Relaxed structures: ZrCo6Ge4Si2

Biaxial strain was applied to ZrCo6Ge4Si2 in the (0001) plane. Positive strain is tensile. The atoms and the rest of the lattice relaxed, so that the only stress is the imposed one.

ZrCo6Ge4Si2 (P-6m2), relaxed in r2SCAN (VASP):
{"group": "P-6m2", "cell": {"a": 4.975, "c": 7.592}, "sites": [["Co", "6n", 0.0002, 0.5001, 0.25], ["Ge", "1c", "1/3", "2/3", 0], ["Ge", "1f", "2/3", "1/3", 0.5], ["Ge", "2g", 0, 0, 0.3413], ["Si", "1d", "1/3", "2/3", 0.5], ["Si", "1e", "2/3", "1/3", 0], ["Zr", "1a", 0, 0, 0]]}

ZrCo6Ge4Si2 (P-6m2), +1% biaxial strain in the (0001) plane, relaxed in r2SCAN (VASP):
{"group": "P-6m2", "cell": {"a": 5.025, "c": 7.554}, "sites": [["Co", "6n", 0.0002, 0.5001, 0.2501], ["Ge", "1c", "1/3", "2/3", 0], ["Ge", "1f", "2/3", "1/3", 0.5], ["Ge", "2g", 0, 0, 0.3411], ["Si", "1d", "1/3", "2/3", 0.5], ["Si", "1e", "2/3", "1/3", 0], ["Zr", "1a", 0, 0, 0]]}

ZrCo6Ge4Si2 (P-6m2), +1% biaxial strain in the (0001) plane, relaxed in PBEsol (VASP):
{"group": "P-6m2", "cell": {"a": 4.998, "c": 7.564}, "sites": [["Co", "6n", 0.0001, 0.5001, 0.2496], ["Ge", "1c", "1/3", "2/3", 0], ["Ge", "1f", "2/3", "1/3", 0.5], ["Ge", "2g", 0, 0, 0.341], ["Si", "1d", "1/3", "2/3", 0.5], ["Si", "1e", "2/3", "1/3", 0], ["Zr", "1a", 0, 0, 0]]}

ZrCo6Ge4Si2 (P-6m2), +2% biaxial strain in the (0001) plane, relaxed in r2SCAN (VASP):
{"group": "P-6m2", "cell": {"a": 5.074, "c": 7.515}, "sites": [["Co", "6n", 0.0002, 0.5001, 0.2501], ["Ge", "1c", "1/3", "2/3", 0], ["Ge", "1f", "2/3", "1/3", 0.5], ["Ge", "2g", 0, 0, 0.3408], ["Si", "1d", "1/3", "2/3", 0.5], ["Si", "1e", "2/3", "1/3", 0], ["Zr", "1a", 0, 0, 0]]}

ZrCo6Ge4Si2 (P-6m2), +2% biaxial strain in the (0001) plane, relaxed in PBEsol (VASP):
{"group": "P-6m2", "cell": {"a": 5.047, "c": 7.525}, "sites": [["Co", "6n", 0.0001, 0.5001, 0.2496], ["Ge", "1c", "1/3", "2/3", 0], ["Ge", "1f", "2/3", "1/3", 0.5], ["Ge", "2g", 0, 0, 0.3409], ["Si", "1d", "1/3", "2/3", 0.5], ["Si", "1e", "2/3", "1/3", 0], ["Zr", "1a", 0, 0, 0]]}

ZrCo6Ge4Si2 (P-6m2), +3% biaxial strain in the (0001) plane, relaxed in r2SCAN (VASP):
{"group": "P-6m2", "cell": {"a": 5.124, "c": 7.477}, "sites": [["Co", "6n", 0.0002, 0.5001, 0.2501], ["Ge", "1c", "1/3", "2/3", 0], ["Ge", "1f", "2/3", "1/3", 0.5], ["Ge", "2g", 0, 0, 0.3407], ["Si", "1d", "1/3", "2/3", 0.5], ["Si", "1e", "2/3", "1/3", 0], ["Zr", "1a", 0, 0, 0]]}

ZrCo6Ge4Si2 (P-6m2), +3% biaxial strain in the (0001) plane, relaxed in PBEsol (VASP):
{"group": "P-6m2", "cell": {"a": 5.097, "c": 7.486}, "sites": [["Co", "6n", 0.0001, 0.5001, 0.2496], ["Ge", "1c", "1/3", "2/3", 0], ["Ge", "1f", "2/3", "1/3", 0.5], ["Ge", "2g", 0, 0, 0.3408], ["Si", "1d", "1/3", "2/3", 0.5], ["Si", "1e", "2/3", "1/3", 0], ["Zr", "1a", 0, 0, 0]]}

ZrCo6Ge4Si2 (P-6m2), +3% biaxial strain in the (0001) plane, other dimensions held, relaxed in r2SCAN (VASP):
{"group": "P-6m2", "cell": {"a": 5.124, "c": 7.592}, "sites": [["Co", "6n", 0.0003, 0.5001, 0.2502], ["Ge", "1c", "1/3", "2/3", 0], ["Ge", "1f", "2/3", "1/3", 0.5], ["Ge", "2g", 0, 0, 0.3405], ["Si", "1d", "1/3", "2/3", 0.5], ["Si", "1e", "2/3", "1/3", 0], ["Zr", "1a", 0, 0, 0]]}

ZrCo6Ge4Si2 (P-6m2), +3% biaxial strain in the (0001) plane, other dimensions held, relaxed in PBEsol (VASP):
{"group": "P-6m2", "cell": {"a": 5.097, "c": 7.602}, "sites": [["Co", "6n", 0.0001, 0.5001, 0.2496], ["Ge", "1c", "1/3", "2/3", 0], ["Ge", "1f", "2/3", "1/3", 0.5], ["Ge", "2g", 0, 0, 0.3406], ["Si", "1d", "1/3", "2/3", 0.5], ["Si", "1e", "2/3", "1/3", 0], ["Zr", "1a", 0, 0, 0]]}
